Relaxed structures: Pb4Cd2SnTe7

One point defect at a time was put into Pb4Cd2SnTe7: Te vacancy (site 7 of 7); Cd-on-Pb antisite (site 2 of 4). The perfect cell has 42 atoms. Its lattice was held, and the atoms relaxed.

Pb4Cd2SnTe7 (Cm), relaxed in r2SCAN:
{"group": "Cm", "cell": {"a": 7.816, "b": 4.513, "c": 25.9, "beta": 95.77}, "sites": [["Cd", "2a", 0.0009, 0.5, 0.5039], ["Cd", "2a", 0.4277, 0.5, 0.7828], ["Pb", "2a", 0.0709, 0, 0.2145], ["Pb", "2a", 0.1413, 0.5, 0.9226], ["Pb", "2a", 0.2143, 0, 0.6434], ["Pb", "2a", 0.2876, 0.5, 0.3641], ["Sn", "2a", 0.3567, 0, 0.0683], ["Te", "2a", 0.0722, 0.5, 0.7192], ["Te", "2a", 0.1472, 0, 0.4402], ["Te", "2a", 0.2135, 0.5, 0.1391], ["Te", "2a", 0.2827, 0, 0.8468], ["Te", "2a", 0.3548, 0.5, 0.5677], ["Te", "2a", 0.4302, 0, 0.2895], ["Te", "2a", 0.4999, 0.5, 0.9978]]}

A neutral Te vacancy (site 7 of 7) in Pb4Cd2SnTe7 (Cm), 42-atom cell, relaxed in r2SCAN:
41
Lattice="-6.7693 -3.9082 0 6.7693 -3.9082 0 2.2564 1.3027 25.7687" pbc="T T T"
Te 0.001 -7.762 0.035
Te -2.304 -3.935 0.037
Te 2.304 -3.934 0.035
Sn -0.002 -5.372 1.841
Sn 4.372 -5.133 1.841
Sn 2.391 -1.225 1.849
Te -4.508 -2.605 3.667
Te 4.516 -2.601 3.667
Pb -1.902 -3.704 5.442
Pb 1.92 -3.703 5.441
Pb 0.01 -0.394 5.441
Te 0.006 -5.249 7.418
Te 4.483 -5.187 7.418
Te 2.297 -1.279 7.421
Pb 0.005 -2.603 9.208
Pb -4.507 -2.601 9.373
Pb 4.52 -2.602 9.373
Te -2.26 -3.91 11.334
Te 2.274 -3.912 11.331
Te 6.775 -3.891 11.331
Cd 0.006 -5.225 12.923
Cd 4.504 -5.198 12.923
Cd 2.276 -1.292 12.92
Te -0.002 -2.607 14.615
Te -4.521 -2.616 14.652
Te 4.5 -2.607 14.652
Pb -2.253 -3.906 16.549
Pb 2.252 -3.908 16.549
Pb -0.002 -0.004 16.549
Te 2.25 -1.306 18.539
Te -0.01 -5.221 18.585
Te 4.499 -5.215 18.585
Cd -4.52 -2.623 20.133
Cd 0.004 -2.603 20.129
Cd 4.494 -2.603 20.133
Te -2.281 -3.922 21.876
Te 2.255 -3.881 21.877
Te 0.023 -0.014 21.877
Pb 2.248 -1.308 23.742
Pb -0.005 -5.213 23.801
Pb -2.261 -1.306 23.801

A neutral Te vacancy (site 7 of 7) in Pb4Cd2SnTe7 (Cm), 42-atom cell, relaxed in PBEsol:
41
Lattice="-6.685 -3.8596 0 6.685 -3.8596 0 2.2283 1.2865 25.3442" pbc="T T T"
Te 0.001 -7.681 0.043
Te 2.262 -3.878 0.043
Te -2.27 -3.884 0.051
Sn -0.003 -5.21 1.831
Sn 4.4 -5.117 1.831
Sn 2.261 -1.268 1.85
Te -4.451 -2.574 3.606
Te 4.459 -2.567 3.606
Pb -1.966 -3.708 5.338
Pb 1.99 -3.711 5.337
Pb 0.01 -0.28 5.337
Te 0.004 -5.239 7.257
Te 4.378 -5.096 7.257
Te 2.313 -1.238 7.263
Pb 0.009 -2.568 9.06
Pb -4.45 -2.57 9.22
Pb 4.463 -2.569 9.22
Te -2.208 -3.848 11.135
Te 2.215 -3.848 11.13
Te 0.003 -0.017 11.13
Cd 0.006 -5.167 12.724
Cd 4.442 -5.13 12.724
Cd 2.251 -1.274 12.722
Te -4.458 -2.576 14.377
Te 0 -2.573 14.365
Te 4.454 -2.572 14.377
Pb -2.223 -3.857 16.288
Pb 2.22 -3.853 16.287
Pb 0.002 -0.011 16.287
Te -0.004 -5.15 18.264
Te 4.452 -5.148 18.264
Te 2.226 -1.288 18.255
Cd 2.222 -6.432 19.825
Cd -0.008 -2.578 19.824
Cd 4.454 -2.579 19.825
Te -2.241 -3.867 21.501
Te 2.228 -3.851 21.502
Te 0.007 -0.005 21.502
Pb -0.005 -5.147 23.403
Pb -2.231 -1.291 23.403
Pb 2.212 -1.296 23.423

A neutral Cd-on-Pb antisite (site 2 of 4) in Pb4Cd2SnTe7 (Cm), 42-atom cell, relaxed in r2SCAN:
42
Lattice="-6.7693 -3.9082 0 6.7693 -3.9082 0 2.2564 1.3027 25.7687" pbc="T T T"
Sn -2.261 -1.305 1.744
Sn -0.004 -5.212 1.751
Sn 2.253 -1.305 1.751
Te -4.516 -2.607 3.584
Te -0.004 -2.607 3.584
Te 4.51 -2.608 3.584
Pb -2.253 -3.907 5.537
Pb 2.259 -3.906 5.537
Pb 0.003 0.002 5.543
Te -0.003 -5.215 7.484
Te -2.259 -1.304 7.483
Te 2.252 -1.303 7.484
Pb -4.523 -2.611 9.422
Pb 0.002 -2.593 9.421
Pb 4.525 -2.61 9.421
Te -2.259 -3.911 11.411
Te 2.253 -3.909 11.411
Te -0.005 -0.003 11.353
Cd 0.002 -5.19 13.04
Cd -2.273 -1.312 13.04
Cd 2.276 -1.311 13.04
Te -4.596 -2.654 14.716
Te 4.614 -2.654 14.718
Te 0.008 -2.494 14.718
Pb -2.255 -3.908 16.579
Pb 2.257 -3.907 16.579
Cd -0.001 -0.001 16.579
Te 0.007 -5.313 18.446
Te -2.159 -1.246 18.449
Te 2.171 -1.246 18.446
Cd -4.493 -2.594 20.117
Cd 0 -2.628 20.114
Cd 4.493 -2.594 20.114
Te -2.259 -3.911 21.754
Te 2.253 -3.909 21.754
Te -0.002 -0.001 21.812
Pb -0.002 -5.224 23.736
Pb -2.247 -1.297 23.735
Pb 2.245 -1.298 23.736
Te -4.518 -2.609 25.691
Te -0.004 -2.605 25.69
Te 4.511 -2.609 25.69

A neutral Cd-on-Pb antisite (site 2 of 4) in Pb4Cd2SnTe7 (Cm), 42-atom cell, relaxed in PBEsol:
42
Lattice="-6.685 -3.8596 0 6.685 -3.8596 0 2.2283 1.2865 25.3442" pbc="T T T"
Sn -0.005 -5.148 1.715
Sn -2.233 -1.289 1.709
Sn 2.224 -1.29 1.715
Te -4.457 -2.574 3.522
Te -0.005 -2.571 3.521
Te 4.456 -2.578 3.521
Pb -2.224 -3.859 5.452
Pb 2.232 -3.856 5.452
Pb 0.004 0.002 5.458
Te -0.001 -5.146 7.37
Te -2.234 -1.29 7.368
Te 2.228 -1.288 7.37
Pb -4.467 -2.579 9.282
Pb 0.002 -2.56 9.28
Pb 4.469 -2.577 9.28
Te -2.23 -3.862 11.233
Te 2.226 -3.86 11.233
Te -0.004 -0.002 11.199
Cd 0.002 -5.113 12.835
Cd -2.254 -1.302 12.834
Cd 2.258 -1.301 12.835
Te -4.542 -2.622 14.469
Te 4.555 -2.623 14.473
Te 0.006 -2.463 14.473
Pb -2.227 -3.859 16.307
Pb 2.229 -3.859 16.307
Cd 0 0 16.308
Te 0.003 -5.251 18.145
Te -2.135 -1.233 18.149
Te 2.139 -1.232 18.145
Cd -4.428 -2.556 19.779
Cd 0 -2.606 19.777
Cd 4.428 -2.557 19.777
Te -2.229 -3.862 21.384
Te 2.226 -3.859 21.384
Te 0.001 0 21.42
Pb -0.003 -5.159 23.333
Pb -2.219 -1.281 23.33
Pb 2.216 -1.282 23.333
Te -4.457 -2.573 25.257
Te -0.003 -2.575 25.256
Te 4.453 -2.574 25.256
